Relaxed structures: SiC

One point defect at a time was put into strained SiC: C vacancy (next to 2 C); Si vacancy (next to 3 C); H interstitial. The perfect cell has 32 atoms. Its lattice was held, and the atoms relaxed.

A neutral C vacancy (next to 2 C) in SiC (Amm2), under +3% of biaxial strain in the (001) plane (on the ordered crystal's own axes), 32-atom cell, relaxed in PBEsol (GPAW):
{"group": "Imm2", "cell": {"a": 6.475, "b": 12.718, "c": 8.802}, "sites": [["C", "2b", 0, 0.5, 0.4831], ["C", "4c", 0.2189, 0.5, 0.3849], ["C", "4c", 0.2423, 0.5, 0.8834], ["C", "4d", 0, 0.1233, 0.1292], ["C", "4d", 0, 0.2444, 0.477], ["C", "4d", 0, 0.3744, 0.1247], ["C", "8e", 0.2225, 0.2505, 0.3834], ["Si", "2a", 0, 0, 0.0047], ["Si", "2b", 0, 0.5, 0.0023], ["Si", "4d", 0, 0.1101, 0.5914], ["Si", "4d", 0, 0.2492, 0.0052], ["Si", "4d", 0, 0.3708, 0.6029], ["Si", "8e", 0.2264, 0.3765, 0.2586], ["Si", "8e", 0.2272, 0.124, 0.2655]]}

A neutral Si vacancy (next to 3 C) in SiC (Amm2), under +3% of biaxial strain in the (001) plane (on the ordered crystal's own axes), 32-atom cell, relaxed in PBEsol (GPAW):
31
Lattice="0 6.4751 0 6.359 3.2375 -4.4012 -6.359 3.2375 -4.4012" pbc="T T T"
C 0 6.401 -7.796
Si 0 9.905 -7.783
Si -3.231 5.028 -6.48
Si 3.231 5.028 -6.48
Si 0 7.818 -6.545
Si -3.174 7.873 -6.547
Si 3.174 7.873 -6.547
C -4.764 7.895 -5.463
C -1.592 7.859 -5.462
C 1.592 7.859 -5.462
C 4.764 7.895 -5.463
C -4.819 5.095 -5.404
C 4.819 5.095 -5.404
C -1.894 5.102 -5.18
C 1.894 5.102 -5.18
C -4.776 6.534 -4.564
C -1.542 6.473 -4.621
C 1.542 6.473 -4.621
C 4.776 6.534 -4.564
Si -1.598 3.274 -4.404
Si 1.598 3.274 -4.404
Si -4.791 9.677 -4.398
Si 4.791 9.677 -4.398
Si -3.186 6.442 -3.494
Si 3.186 6.442 -3.494
Si 0 6.487 -3.492
C 0 3.252 -3.357
C -3.19 3.175 -3.341
C 3.19 3.175 -3.341
Si 0 1.82 -2.115
Si 0 4.686 -2.132

A neutral H interstitial in SiC (Amm2), under +3% of biaxial strain in the (001) plane (on the ordered crystal's own axes), 32-atom cell, relaxed in PBEsol (GPAW):
33
Lattice="0 6.4751 0 6.359 3.2375 -4.4012 -6.359 3.2375 -4.4012" pbc="T T T"
Si 0.005 9.709 -7.904
C -0.024 6.486 -7.705
Si -3.15 7.832 -6.583
Si -3.165 4.977 -6.531
Si 0.006 5.016 -6.521
Si 3.173 5.016 -6.521
Si -0.012 7.937 -6.482
Si 3.191 7.937 -6.482
C -1.588 5.034 -5.442
C 1.59 5.034 -5.439
C 4.767 5.034 -5.442
C -4.769 5.076 -5.436
C -1.62 7.86 -5.43
C 1.59 7.856 -5.417
C 4.8 7.86 -5.43
H -4.769 8.565 -4.952
C -4.769 6.434 -4.614
C -1.59 6.442 -4.567
C 1.59 6.449 -4.563
C 4.769 6.442 -4.567
Si -1.607 9.676 -4.431
Si 1.59 9.662 -4.424
Si 4.787 9.676 -4.431
Si -4.769 3.751 -4.094
Si 0.004 6.423 -3.496
Si 3.176 6.423 -3.496
Si -3.184 6.471 -3.502
C -0.019 3.159 -3.383
C 3.198 3.159 -3.383
C -3.155 3.248 -3.304
Si -0.03 4.594 -2.181
Si -0.014 1.739 -2.129
C 1.59 4.399 -1.185
